Hexagonal LiCdSb from first principles

LiCdSb was built from LiBeSb (P63mc) by replacing Be by Cd.

The geometry is from r2SCAN (VASP, 520 eV cutoff) under symmetry constraints. Single-point runs followed with the hybrid HSE06 (VASP).

Computing times, on virtual CPUs of a shared Intel Xeon server
Method | k-points | One run
r2SCAN (VASP) | 6×6×4 | not given
TASK (GPAW) | 6×6×4 | 75 s on 2 CPUs
r2SCANh (VASP) | 4×4×2 | not given
HSE06 (VASP) | 4×4×2 | not given
One run is the wall time to compute the 6-atom cell from scratch, at fixed geometry with those k-points, plus any analysis of its bands, orbitals and charges, which differs between methods.

Spin-orbit coupling is left out of the properties listed below, though the crystal holds Sb. For the thermal conductivity, force constants were fitted to randomly displaced supercells, with k-meshes of their own, for the phonons' Boltzmann equation with three-phonon, four-phonon and isotope scattering. The crystal is perfect, ordered and at its 0 K volume, and conduction and scattering by electrons are left out. With r2SCAN or PBEsol, half of about 90 measured crystals came within a fifth and nine in ten within a factor of 2, not counting the softest and most anharmonic, for which no value is given. Heat that tunnels between modes is added, by Wigner's formula. Where no program gave Born charges under r2SCAN, PBEsol's were used, which in eleven tests changed a value by up to 4%. Where vibrations are sensitive to thermal motion, as here, PBEsol has typically come out a sixth too low.

Band gap (eV): r2SCAN gives 0.51, HSE06 gives 0.67
Formation energy (eV/atom): r2SCAN gives −0.438
Volume per atom (Å³): r2SCAN gives 24.56
Mean lattice thermal conductivity at 300 K (W/(m K)): r2SCAN gives 1.97

In r2SCAN the gap is direct; the valence edge is mainly Sb p; the conduction edge is mainly Sb s and Cd s. Local-orbital PBEsol+D3 in the program GPAW disagrees on the band gap, giving 0.05 eV. WC in the program GPAW disagrees on the band gap, giving 0.14 eV.

At 0 K, PBEsol in the program VASP finds a vibration that is very soft or unstable.

The crystal is hexagonal, P63mc (No. 186), with a = 4.682 Å, c = 7.760 Å. Its sites are Li 2a (0, 0, 0.437); Cd 2b (1/3, 2/3, 0.180); Sb 2b (2/3, 1/3, 0.310).